Relaxed structures: Ge2BiSb3Te8

Hydrostatic pressure was applied to Ge2BiSb3Te8. The atoms and the lattice relaxed at each pressure.

Ge2BiSb3Te8 (Cm), relaxed in r2SCAN (VASP):
{"group": "Cm", "cell": {"a": 27.139, "b": 4.302, "c": 7.493, "beta": 94.93}, "sites": [["Bi", "2a", 0.2149, 0, 0.1033], ["Ge", "2a", 0.4993, 0.5, 0.9782], ["Ge", "2a", 0.4993, 0, 0.4794], ["Sb", "2a", 0.2184, 0.5, 0.6056], ["Sb", "2a", 0.2909, 0, 0.441], ["Sb", "2a", 0.2917, 0.5, 0.9339], ["Te", "2a", 0.0524, 0, 0.3153], ["Te", "2a", 0.0539, 0.5, 0.8133], ["Te", "2a", 0.149, 0.5, 0.2248], ["Te", "2a", 0.1531, 0, 0.7114], ["Te", "2a", 0.357, 0.5, 0.3188], ["Te", "2a", 0.3586, 0, 0.8149], ["Te", "2a", 0.4305, 0.5, 0.6309], ["Te", "2a", 0.4309, 0, 0.1293]]}

Ge2BiSb3Te8 (Cm), relaxed in rev-vdW-DF2 (CP2K):
{"group": "Cm", "cell": {"a": 27.043, "b": 4.37, "c": 7.595, "beta": 95.34}, "sites": [["Bi", "2a", 0.2861, 0.5, 0.9158], ["Ge", "2a", 0.0012, 0, 0.0021], ["Ge", "2a", 0.4976, 0, 0.4976], ["Sb", "2a", 0.2063, 0, 0.0758], ["Sb", "2a", 0.2096, 0.5, 0.5615], ["Sb", "2a", 0.2909, 0, 0.4195], ["Te", "2a", 0.0658, 0, 0.3693], ["Te", "2a", 0.0659, 0.5, 0.8666], ["Te", "2a", 0.1378, 0.5, 0.2026], ["Te", "2a", 0.1465, 0, 0.7086], ["Te", "2a", 0.3537, 0, 0.7754], ["Te", "2a", 0.3551, 0.5, 0.2823], ["Te", "2a", 0.4404, 0, 0.1607], ["Te", "2a", 0.4429, 0.5, 0.6621]]}

Ge2BiSb3Te8 (Cm), at 1 GPa, relaxed in r2SCAN (VASP):
{"group": "Cm", "cell": {"a": 26.83, "b": 4.271, "c": 7.407, "beta": 95.03}, "sites": [["Bi", "2a", 0.218, 0, 0.0891], ["Ge", "2a", 0.0015, 0.5, 0.4953], ["Ge", "2a", 0.4979, 0.5, 0.9912], ["Sb", "2a", 0.2111, 0.5, 0.5832], ["Sb", "2a", 0.2898, 0, 0.4426], ["Sb", "2a", 0.2937, 0.5, 0.9232], ["Te", "2a", 0.0536, 0, 0.3341], ["Te", "2a", 0.0559, 0.5, 0.8354], ["Te", "2a", 0.1476, 0, 0.7152], ["Te", "2a", 0.1496, 0.5, 0.2232], ["Te", "2a", 0.3524, 0.5, 0.2935], ["Te", "2a", 0.3642, 0, 0.8025], ["Te", "2a", 0.4323, 0, 0.138], ["Te", "2a", 0.4323, 0.5, 0.6335]]}

Ge2BiSb3Te8 (Cm), at 1 GPa, relaxed in PBEsol (VASP):
{"group": "Cm", "cell": {"a": 26.233, "b": 4.205, "c": 7.338, "beta": 95.49}, "sites": [["Bi", "2a", 0.2128, 0, 0.0768], ["Ge", "2a", 0.0005, 0.5, 0.5008], ["Ge", "2a", 0.4994, 0.5, 0.9978], ["Sb", "2a", 0.2113, 0.5, 0.5744], ["Sb", "2a", 0.29, 0, 0.4359], ["Sb", "2a", 0.2917, 0.5, 0.9233], ["Te", "2a", 0.058, 0, 0.3478], ["Te", "2a", 0.06, 0.5, 0.8484], ["Te", "2a", 0.1428, 0.5, 0.2202], ["Te", "2a", 0.1437, 0, 0.7116], ["Te", "2a", 0.3564, 0.5, 0.2875], ["Te", "2a", 0.3608, 0, 0.7903], ["Te", "2a", 0.4362, 0, 0.1436], ["Te", "2a", 0.4363, 0.5, 0.6416]]}

Ge2BiSb3Te8 (Cm), at 1 GPa, relaxed in rev-vdW-DF2 (CP2K):
{"group": "Cm", "cell": {"a": 26.85, "b": 4.336, "c": 7.529, "beta": 95.37}, "sites": [["Bi", "2a", 0.2866, 0.5, 0.9196], ["Ge", "2a", 0.0011, 0, 0.002], ["Ge", "2a", 0.498, 0, 0.4979], ["Sb", "2a", 0.2068, 0, 0.0763], ["Sb", "2a", 0.2096, 0.5, 0.5623], ["Sb", "2a", 0.2905, 0, 0.4222], ["Te", "2a", 0.0652, 0, 0.3651], ["Te", "2a", 0.0654, 0.5, 0.862], ["Te", "2a", 0.1383, 0.5, 0.2059], ["Te", "2a", 0.1457, 0, 0.7106], ["Te", "2a", 0.3547, 0, 0.7776], ["Te", "2a", 0.3555, 0.5, 0.2843], ["Te", "2a", 0.4402, 0, 0.1563], ["Te", "2a", 0.4424, 0.5, 0.658]]}

Ge2BiSb3Te8 (Cm), at 2 GPa, relaxed in r2SCAN (VASP):
{"group": "Cm", "cell": {"a": 26.386, "b": 4.251, "c": 7.398, "beta": 95.26}, "sites": [["Bi", "2a", 0.2137, 0, 0.0939], ["Ge", "2a", 0.0003, 0.5, 0.4902], ["Ge", "2a", 0.4993, 0.5, 0.9891], ["Sb", "2a", 0.2146, 0.5, 0.5946], ["Sb", "2a", 0.2889, 0, 0.4416], ["Sb", "2a", 0.2909, 0.5, 0.9309], ["Te", "2a", 0.0564, 0, 0.3243], ["Te", "2a", 0.0587, 0.5, 0.8227], ["Te", "2a", 0.1452, 0.5, 0.2227], ["Te", "2a", 0.1468, 0, 0.7114], ["Te", "2a", 0.3561, 0.5, 0.3105], ["Te", "2a", 0.3593, 0, 0.8084], ["Te", "2a", 0.4346, 0.5, 0.6298], ["Te", "2a", 0.4352, 0, 0.13]]}

Ge2BiSb3Te8 (Cm), at 2 GPa, relaxed in PBEsol (VASP):
{"group": "Cm", "cell": {"a": 26.123, "b": 4.175, "c": 7.295, "beta": 95.54}, "sites": [["Bi", "2a", 0.2127, 0, 0.0738], ["Ge", "2a", 0.0004, 0.5, 0.5012], ["Ge", "2a", 0.4994, 0.5, 0.9992], ["Sb", "2a", 0.2116, 0.5, 0.5715], ["Sb", "2a", 0.2898, 0, 0.434], ["Sb", "2a", 0.2913, 0.5, 0.9215], ["Te", "2a", 0.0583, 0, 0.3523], ["Te", "2a", 0.0602, 0.5, 0.853], ["Te", "2a", 0.1423, 0.5, 0.2179], ["Te", "2a", 0.1434, 0, 0.7095], ["Te", "2a", 0.3567, 0.5, 0.2854], ["Te", "2a", 0.3607, 0, 0.7873], ["Te", "2a", 0.4365, 0, 0.1479], ["Te", "2a", 0.4368, 0.5, 0.6456]]}

Ge2BiSb3Te8 (Cm), at 2 GPa, relaxed in rev-vdW-DF2 (CP2K):
{"group": "Cm", "cell": {"a": 26.651, "b": 4.306, "c": 7.48, "beta": 95.41}, "sites": [["Bi", "2a", 0.2129, 0, 0.0795], ["Ge", "2a", 0.0014, 0.5, 0.5017], ["Ge", "2a", 0.4991, 0.5, 0.9982], ["Sb", "2a", 0.2102, 0.5, 0.5772], ["Sb", "2a", 0.2901, 0, 0.4371], ["Sb", "2a", 0.2924, 0.5, 0.9242], ["Te", "2a", 0.0583, 0, 0.3428], ["Te", "2a", 0.0603, 0.5, 0.8442], ["Te", "2a", 0.1441, 0, 0.7147], ["Te", "2a", 0.1443, 0.5, 0.222], ["Te", "2a", 0.355, 0.5, 0.2899], ["Te", "2a", 0.3609, 0, 0.7934], ["Te", "2a", 0.4354, 0, 0.1391], ["Te", "2a", 0.4356, 0.5, 0.636]]}

Ge2BiSb3Te8 (Cm), at 3 GPa, relaxed in r2SCAN (VASP):
{"group": "Cm", "cell": {"a": 26.288, "b": 4.204, "c": 7.349, "beta": 95.58}, "sites": [["Bi", "2a", 0.2144, 0, 0.0759], ["Ge", "2a", 0.0005, 0.5, 0.5006], ["Ge", "2a", 0.4993, 0.5, 0.998], ["Sb", "2a", 0.213, 0.5, 0.5729], ["Sb", "2a", 0.29, 0, 0.4336], ["Sb", "2a", 0.2915, 0.5, 0.9203], ["Te", "2a", 0.056, 0, 0.3511], ["Te", "2a", 0.0581, 0.5, 0.8519], ["Te", "2a", 0.1453, 0.5, 0.2175], ["Te", "2a", 0.1464, 0, 0.7081], ["Te", "2a", 0.3559, 0.5, 0.2863], ["Te", "2a", 0.3607, 0, 0.7896], ["Te", "2a", 0.4344, 0, 0.1482], ["Te", "2a", 0.4346, 0.5, 0.6462]]}

Ge2BiSb3Te8 (Cm), at 3 GPa, relaxed in PBEsol (VASP):
{"group": "Cm", "cell": {"a": 25.986, "b": 4.153, "c": 7.261, "beta": 95.59}, "sites": [["Bi", "2a", 0.2129, 0, 0.0735], ["Ge", "2a", 0.0002, 0.5, 0.5013], ["Ge", "2a", 0.4994, 0.5, 0.9989], ["Sb", "2a", 0.2118, 0.5, 0.5711], ["Sb", "2a", 0.2895, 0, 0.4349], ["Sb", "2a", 0.2909, 0.5, 0.9218], ["Te", "2a", 0.0586, 0, 0.3524], ["Te", "2a", 0.0604, 0.5, 0.8531], ["Te", "2a", 0.142, 0.5, 0.2179], ["Te", "2a", 0.1431, 0, 0.7098], ["Te", "2a", 0.3568, 0.5, 0.2852], ["Te", "2a", 0.3606, 0, 0.7873], ["Te", "2a", 0.4368, 0, 0.1477], ["Te", "2a", 0.437, 0.5, 0.6451]]}

Ge2BiSb3Te8 (Cm), at 3 GPa, relaxed in rev-vdW-DF2 (CP2K):
{"group": "Cm", "cell": {"a": 26.521, "b": 4.273, "c": 7.431, "beta": 95.48}, "sites": [["Bi", "2a", 0.2126, 0, 0.0729], ["Ge", "2a", 0.001, 0.5, 0.5016], ["Ge", "2a", 0.4993, 0.5, 0.9991], ["Sb", "2a", 0.2108, 0.5, 0.5713], ["Sb", "2a", 0.2903, 0, 0.4342], ["Sb", "2a", 0.2919, 0.5, 0.9222], ["Te", "2a", 0.0585, 0, 0.3524], ["Te", "2a", 0.0602, 0.5, 0.8538], ["Te", "2a", 0.1438, 0.5, 0.2178], ["Te", "2a", 0.1441, 0, 0.7107], ["Te", "2a", 0.3558, 0.5, 0.2845], ["Te", "2a", 0.3603, 0, 0.7869], ["Te", "2a", 0.4356, 0, 0.1477], ["Te", "2a", 0.4358, 0.5, 0.6449]]}

Ge2BiSb3Te8 (Cm), at 4 GPa, relaxed in r2SCAN (VASP):
{"group": "Cm", "cell": {"a": 26.132, "b": 4.183, "c": 7.306, "beta": 95.51}, "sites": [["Bi", "2a", 0.2142, 0, 0.0761], ["Ge", "2a", 0.0005, 0.5, 0.5003], ["Ge", "2a", 0.4992, 0.5, 0.9979], ["Sb", "2a", 0.213, 0.5, 0.5735], ["Sb", "2a", 0.2895, 0, 0.4348], ["Sb", "2a", 0.2911, 0.5, 0.9216], ["Te", "2a", 0.0567, 0, 0.3496], ["Te", "2a", 0.0587, 0.5, 0.8503], ["Te", "2a", 0.1444, 0.5, 0.2181], ["Te", "2a", 0.1456, 0, 0.709], ["Te", "2a", 0.356, 0.5, 0.2873], ["Te", "2a", 0.3606, 0, 0.7899], ["Te", "2a", 0.4351, 0, 0.1469], ["Te", "2a", 0.4353, 0.5, 0.6447]]}

Ge2BiSb3Te8 (Cm), at 4 GPa, relaxed in PBEsol (VASP):
{"group": "Cm", "cell": {"a": 26.286, "b": 4.085, "c": 7.166, "beta": 95.49}, "sites": [["Bi", "2a", 0.2126, 0, 0.0744], ["Ge", "2a", 0.0001, 0.5, 0.5008], ["Ge", "2a", 0.4996, 0.5, 0.9988], ["Sb", "2a", 0.2119, 0.5, 0.5723], ["Sb", "2a", 0.2893, 0, 0.434], ["Sb", "2a", 0.2905, 0.5, 0.9217], ["Te", "2a", 0.0587, 0, 0.3518], ["Te", "2a", 0.0606, 0.5, 0.8524], ["Te", "2a", 0.1412, 0.5, 0.2189], ["Te", "2a", 0.1424, 0, 0.7103], ["Te", "2a", 0.3573, 0.5, 0.2854], ["Te", "2a", 0.3605, 0, 0.7873], ["Te", "2a", 0.4376, 0, 0.1471], ["Te", "2a", 0.4377, 0.5, 0.6447]]}

Ge2BiSb3Te8 (Cm), at 4 GPa, relaxed in rev-vdW-DF2 (CP2K):
{"group": "Cm", "cell": {"a": 26.432, "b": 4.239, "c": 7.388, "beta": 95.51}, "sites": [["Bi", "2a", 0.2125, 0, 0.0734], ["Ge", "2a", 0.0007, 0.5, 0.5013], ["Ge", "2a", 0.4994, 0.5, 0.9992], ["Sb", "2a", 0.211, 0.5, 0.5719], ["Sb", "2a", 0.2899, 0, 0.4338], ["Sb", "2a", 0.2915, 0.5, 0.9221], ["Te", "2a", 0.0588, 0, 0.352], ["Te", "2a", 0.0606, 0.5, 0.8533], ["Te", "2a", 0.1431, 0.5, 0.218], ["Te", "2a", 0.1437, 0, 0.7107], ["Te", "2a", 0.3561, 0.5, 0.2851], ["Te", "2a", 0.3602, 0, 0.787], ["Te", "2a", 0.4361, 0, 0.1475], ["Te", "2a", 0.4363, 0.5, 0.6447]]}
